Relaxed structures: PdNi2Sn

In PdNi2Sn, every Pd atom was replaced by Cu, Ag, Pt or Au. Each began in the structure of PdNi2Sn, and the atoms and the lattice relaxed within its symmetry.

PdNi2Sn (Fm-3m), unstable to distortion according to a learned potential, relaxed in PBEsol (GPAW):
{"group": "Fm-3m", "cell": {"a": 6.009}, "sites": [["Ni", "8c", 0.25, 0.25, 0.25], ["Pd", "4a", 0, 0, 0], ["Sn", "4b", 0, 0, 0.5]]}

PdNi2Sn (Fm-3m), unstable to distortion according to a learned potential, relaxed in r2SCAN+rVV10 (VASP):
{"group": "Fm-3m", "cell": {"a": 6.018}, "sites": [["Ni", "8c", 0.25, 0.25, 0.25], ["Pd", "4a", 0, 0, 0], ["Sn", "4b", 0, 0, 0.5]]}

PdNi2Sn (Fm-3m), unstable to distortion according to a learned potential, relaxed in revPBE (SIESTA):
{"group": "Fm-3m", "cell": {"a": 6.165}, "sites": [["Ni", "8c", 0.25, 0.25, 0.25], ["Pd", "4a", 0, 0, 0], ["Sn", "4b", 0, 0, 0.5]]}

CuNi2Sn (Fm-3m), unstable to distortion according to a learned potential, relaxed in PBEsol (GPAW):
{"group": "Fm-3m", "cell": {"a": 5.898}, "sites": [["Cu", "4a", 0, 0, 0], ["Ni", "8c", 0.25, 0.25, 0.25], ["Sn", "4b", 0, 0, 0.5]]}

CuNi2Sn (Fm-3m), unstable to distortion according to a learned potential, relaxed in revPBE (SIESTA):
{"group": "Fm-3m", "cell": {"a": 6.053}, "sites": [["Cu", "4a", 0, 0, 0], ["Ni", "8c", 0.25, 0.25, 0.25], ["Sn", "4b", 0, 0, 0.5]]}

AgNi2Sn (Fm-3m), relaxed in revPBE (SIESTA):
{"group": "Fm-3m", "cell": {"a": 6.252}, "sites": [["Ag", "4a", 0, 0, 0], ["Ni", "8c", 0.25, 0.25, 0.25], ["Sn", "4b", 0, 0, 0.5]]}

PtNi2Sn (Fm-3m), unstable to distortion according to a learned potential, relaxed in PBE (VASP):
{"group": "Fm-3m", "cell": {"a": 6.115}, "sites": [["Ni", "8c", 0.25, 0.25, 0.25], ["Pt", "4a", 0, 0, 0], ["Sn", "4b", 0, 0, 0.5]]}

PtNi2Sn (Fm-3m), unstable to distortion according to a learned potential, relaxed in revPBE (SIESTA):
{"group": "Fm-3m", "cell": {"a": 6.176}, "sites": [["Ni", "8c", 0.25, 0.25, 0.25], ["Pt", "4a", 0, 0, 0], ["Sn", "4b", 0, 0, 0.5]]}

AuNi2Sn (Fm-3m), relaxed in PBEsol (GPAW):
{"group": "Fm-3m", "cell": {"a": 6.113}, "sites": [["Au", "4a", 0, 0, 0], ["Ni", "8c", 0.25, 0.25, 0.25], ["Sn", "4b", 0, 0, 0.5]]}

AuNi2Sn (Fm-3m), relaxed in r2SCAN+rVV10 (VASP):
{"group": "Fm-3m", "cell": {"a": 6.114}, "sites": [["Au", "4a", 0, 0, 0], ["Ni", "8c", 0.25, 0.25, 0.25], ["Sn", "4b", 0, 0, 0.5]]}

AuNi2Sn (Fm-3m), relaxed in revPBE (SIESTA):
{"group": "Fm-3m", "cell": {"a": 6.255}, "sites": [["Au", "4a", 0, 0, 0], ["Ni", "8c", 0.25, 0.25, 0.25], ["Sn", "4b", 0, 0, 0.5]]}

AuNi2Sn (Fm-3m), held on the lattice of PdNi2Sn, spin-polarized, relaxed in PBEsol (GPAW):
{"group": "Fm-3m", "cell": {"a": 6.009}, "sites": [["Au", "4a", 0, 0, 0], ["Ni", "8c", 0.25, 0.25, 0.25], ["Sn", "4b", 0, 0, 0.5]]}

AuNi2Sn (Fm-3m), held on the lattice of PdNi2Sn, spin-polarized, relaxed in PBE (VASP):
{"group": "Fm-3m", "cell": {"a": 6.102}, "sites": [["Au", "4a", 0, 0, 0], ["Ni", "8c", 0.25, 0.25, 0.25], ["Sn", "4b", 0, 0, 0.5]]}

AuNi2Sn (Fm-3m), held on the lattice of PdNi2Sn, spin-polarized, relaxed in revPBE (SIESTA):
{"group": "Fm-3m", "cell": {"a": 6.165}, "sites": [["Au", "4a", 0, 0, 0], ["Ni", "8c", 0.25, 0.25, 0.25], ["Sn", "4b", 0, 0, 0.5]]}
